Relaxed structures: Y8CP3Se3

One point defect at a time was put into Y8CP3Se3: C interstitial; He interstitial. The perfect cell has 30 atoms. Its lattice was held, and the atoms relaxed.

Y8CP3Se3 (R-3m), relaxed in r2SCAN:
{"group": "R-3m", "cell": {"a": 7.936, "c": 19.864}, "sites": [["C", "3a", 0, 0, 0], ["P", "9e", 0, 0.5, 0], ["Se", "9d", 0, 0.5, 0.5], ["Y", "6c", 0, 0, 0.257], ["Y", "18h", 0.0234, 0.5117, 0.7389]]}

Y8CP3Se3 (R-3m), relaxed in PBEsol:
{"group": "R-3m", "cell": {"a": 7.848, "c": 19.613}, "sites": [["C", "3a", 0, 0, 0], ["P", "9e", 0, 0.5, 0], ["Se", "9d", 0, 0.5, 0.5], ["Y", "6c", 0, 0, 0.2566], ["Y", "18h", 0.0251, 0.5126, 0.7388]]}

A neutral C interstitial in Y8CP3Se3 (R-3m), 30-atom cell, relaxed in r2SCAN:
{"group": "C2/m", "cell": {"a": 13.746, "b": 7.936, "c": 14.013, "beta": 109.09}, "sites": [["C", "2d", 0, 0.5, 0.5], ["C", "4i", 0.0292, 0, 0.9685], ["P", "2b", 0, 0.5, 0], ["P", "2c", 0, 0, 0.5], ["P", "4e", 0.25, 0.25, 0], ["P", "4f", 0.25, 0.25, 0.5], ["Se", "4i", 0.2484, 0, 0.2487], ["Se", "8j", 0.0005, 0.2538, 0.2524], ["Y", "4i", 0.1186, 0.5, 0.3926], ["Y", "4i", 0.1282, 0, 0.3867], ["Y", "4i", 0.1289, 0.5, 0.8846], ["Y", "4i", 0.1332, 0, 0.8764], ["Y", "8j", 0.1086, 0.2215, 0.1039], ["Y", "8j", 0.1135, 0.2683, 0.6077]]}

A neutral C interstitial in Y8CP3Se3 (R-3m), 30-atom cell, relaxed in PBEsol:
{"group": "C2/m", "cell": {"a": 13.594, "b": 7.848, "c": 13.838, "beta": 109.11}, "sites": [["C", "2d", 0, 0.5, 0.5], ["C", "4i", 0.0295, 0, 0.9682], ["P", "2b", 0, 0.5, 0], ["P", "2c", 0, 0, 0.5], ["P", "4e", 0.25, 0.25, 0], ["P", "4f", 0.25, 0.25, 0.5], ["Se", "4i", 0.2485, 0, 0.249], ["Se", "8j", 0.0007, 0.2533, 0.2521], ["Y", "4i", 0.1179, 0.5, 0.3928], ["Y", "4i", 0.1281, 0, 0.386], ["Y", "4i", 0.1286, 0.5, 0.8837], ["Y", "4i", 0.1339, 0, 0.8755], ["Y", "8j", 0.1086, 0.2214, 0.1041], ["Y", "8j", 0.113, 0.2696, 0.6076]]}

A neutral He interstitial in Y8CP3Se3 (R-3m), 30-atom cell, relaxed in r2SCAN:
31
Lattice="3.968 6.8728 0 3.968 -6.8728 0 0 -4.5818 -13.2428" pbc="T T T"
P 2.041 -7.985 -13.161
P 4.036 -4.532 -13.16
P 2.061 -1.111 -13.16
C 0.066 -4.544 -13.087
Y 4.036 -9.259 -11.68
Y 1.936 -5.621 -11.68
Y 6.135 -5.622 -11.679
Y 4.036 -2.252 -11.642
Se 2.052 -3.397 -9.836
Se 6.02 -3.397 -9.836
Se 4.036 0.039 -9.836
Y 4.036 -4.415 -7.995
Y 2.163 -1.17 -7.995
Y 5.909 -1.17 -7.996
Y 4.036 2.33 -8.027
C 4.035 -2.252 -6.579
P 2.045 -5.684 -6.514
P 0.069 -2.26 -6.514
P 2.059 1.189 -6.513
Y 2.273 -3.269 -5.182
Y 5.799 -3.268 -5.185
Y 4.037 -0.216 -5.185
Y 4.035 -6.834 -5.027
Se 4.041 -4.544 -3.214
Se 2.053 -1.101 -3.214
Se 6.02 -1.106 -3.214
He 3.911 2.258 -2.858
Y 4.034 -2.253 -1.409
Y 1.828 1.056 -1.248
Y 6.244 1.056 -1.249
Y 4.036 4.88 -1.249

A neutral He interstitial in Y8CP3Se3 (R-3m), 30-atom cell, relaxed in PBEsol:
31
Lattice="3.9242 6.7969 0 3.9242 -6.7969 0 0 -4.5313 -13.0751" pbc="T T T"
P 2.021 -7.895 -12.994
P 3.991 -4.486 -12.993
P 2.035 -1.098 -12.993
C 0.066 -4.493 -12.927
Y 3.991 -9.177 -11.545
Y 1.896 -5.549 -11.545
Y 6.084 -5.55 -11.544
Y 3.991 -2.227 -11.484
Se 2.029 -3.36 -9.715
Se 5.953 -3.36 -9.715
Se 3.99 0.039 -9.715
Y 3.991 -4.348 -7.889
Y 2.154 -1.167 -7.889
Y 5.827 -1.167 -7.89
Y 3.991 2.304 -7.941
C 3.99 -2.227 -6.497
P 2.024 -5.623 -6.438
P 0.067 -2.232 -6.438
P 2.033 1.174 -6.437
Y 2.237 -3.24 -5.097
Y 5.744 -3.239 -5.099
Y 3.991 -0.203 -5.099
Y 3.99 -6.759 -4.952
Se 3.994 -4.496 -3.177
Se 2.028 -1.09 -3.177
Se 5.954 -1.094 -3.177
He 3.889 2.245 -2.718
Y 3.99 -2.228 -1.412
Y 1.818 1.05 -1.258
Y 6.164 1.049 -1.259
Y 3.991 4.814 -1.259
